Computed properties of VGeAs (I4mm)

This crystal was modelled from NbGeAs (I4mm) by replacing Nb by V.

Our DFT code relaxed the cell in r2SCAN, with our DFT code's soft PAW datasets, plane waves to 500 eV, Gaussian smearing of 0.1 eV. That geometry also served for RPA@r2SCAN (VASP). A copy was also relaxed with the hybrid HSE06 (our DFT code) and PBEsol (our DFT code).

Computing times, on virtual CPUs of a shared AMD EPYC server
Method | k-points | One run
r2SCAN (our DFT code) | 12×12×12 | 42 s on 1 CPU
PBEsol (our DFT code) | 12×12×12 | 24 s on 1 CPU
r2SCAN+SOC (VASP) | 12×12×12 | not given
TM (VASP) | 12×12×12 | not given
HSE06 (our DFT code) | 10×10×10 | 39 s on 4 CPUs
RPA@r2SCAN (VASP) | n/a | not given
PBEsol+DMFT (w2dynamics) | 18×18×18 | not given
One run is the wall time to compute the 3-atom cell from scratch, at fixed geometry with those k-points, plus any analysis of its bands, orbitals and charges, which differs between methods. The RPA's time for a cell covers about twenty starts of its program, on the primitive cell and several k-meshes, which count as one run. DMFT's k-points and times are for primitive cells, which can have fewer atoms, and one run covers its bands and all the iterations of its loop.

The RPA's numerical error is about 5 meV per atom in a crystal with a clear gap and 15 in one without, or at times three times that, so it doesn't resolve smaller differences. HSE06 tends to make a metal's bands too wide and its moments too large, so a GGA is often nearer to measurement. The density of states is a broadened average over interpolated bands, and can be 20% or more from the value at the Fermi level itself. A review of the runs doubts the density of states, highest phonon at Γ and formation energy from HSE06 (our DFT code), as the run may have ended in a false, metastable or unconverged electronic or spin state.

The crystal is tetragonal (I4mm). Its primitive cell in POSCAR format:
VGeAs
1.0
-3.2742 0 0
0 3.2742 0
1.6371 -1.6371 -4.1072
Ge As V
1 1 1
Direct
0.664 0.664 0.3279
0.349 0.349 0.698
0.9983 0.9983 0.9966

At 0 K, r2SCAN finds no imaginary vibration at the zone centre.

Property | Method and value
Formation energy (eV/atom) | r2SCAN gives −0.150, HSE06 gives −0.221, PBEsol gives −0.273, RPA@r2SCAN gives −0.192
Volume per atom (Å³) | r2SCAN gives 14.68, HSE06 gives 14.33, PBEsol gives 14.40
Bulk modulus (GPa) | HSE06 gives 146, PBEsol gives 140
Density of states at E_F (states/eV per atom) | r2SCAN gives 0.51, HSE06 gives 0.20, PBEsol gives 0.57
Shear modulus (GPa) | HSE06 gives 132, PBEsol gives 106
Debye temperature from elasticity (K) | HSE06 gives 558, PBEsol gives 502
Highest phonon at Γ (cm⁻¹) | r2SCAN gives 246, HSE06 gives 271, PBEsol gives 252

It has no band gap in r2SCAN, and the states at the Fermi level are mainly V d. It has none in HSE06 either. Dynamical mean-field theory (PBEsol+DMFT in w2dynamics; U = 4.9 eV and J = 0.64 eV on V d; a static U of 2 eV on As p) describes the paramagnet at 600 K. Such results depend on U and J, and some true Mott insulators stay metals. The paramagnet is a Fermi liquid. It has a mass enhancement of 1.3 and no large unscreened d moment.